Monoclinic Co2NiPdGeSi3 from first principles

This crystal was modelled from Co2Ni2GeSi3 (Pm; itself made from NiSi by substitution) by making a 1 + 1 superlattice of Ni and Pd (100) planes (on the ordered crystal's own axes).

Method
Structure relaxed by PBEsol in the program VASP. Also run on that structure: r2SCAN (GPAW). Relaxed separately: the machine-learned potential SevenNet-0.

Computing times, on virtual CPUs of a shared server
Method | k-points | One run
PBEsol (VASP) | 11×7×6 | not given
r2SCAN (GPAW) | 11×7×6 | 5.9 min on 8 CPUs
SevenNet-0 | n/a | under 1 s on 1 CPU
One run is the wall time to compute the 8-atom cell from scratch, at fixed geometry with those k-points, plus any analysis of its bands, orbitals and charges, which differs between methods.

The density of states is a broadened average over interpolated bands, and can be 20% or more from the value at the Fermi level itself. The properties listed below are for a state with no moment on Co or Ni.

Properties
Property | Method and value
Formation energy (eV/atom) | PBEsol gives −0.551, SevenNet-0 gives −0.500
Volume per atom (Å³) | PBEsol gives 12.60, SevenNet-0 gives 13.04
Bulk modulus (GPa) | SevenNet-0 gives 164
Density of states within 0.4 eV of E_F (states/eV per atom) | PBEsol gives 0.34, r2SCAN gives 0.29

It has no band gap in PBEsol.

Stability
At 0 K, SevenNet-0 finds no imaginary vibration in a supercell of 32 atoms.

Structure
The crystal is monoclinic (Pm). Its primitive cell in extended XYZ format, in Å:
8
Lattice="-3.2165 0 0 0 0.0243 -5.2893 0 -5.9242 0.0238" pbc="T T T"
Si -1.608 -2.413 -0.963
Si 0 -3.294 -4.378
Si -1.608 -0.53 -3.659
Co 0 -1.788 -2.627
Co 0 -1.166 -5.22
Pd -1.608 -4.04 -2.669
Ni -1.608 -4.759 -5.244
Ge 0 -5.585 -1.591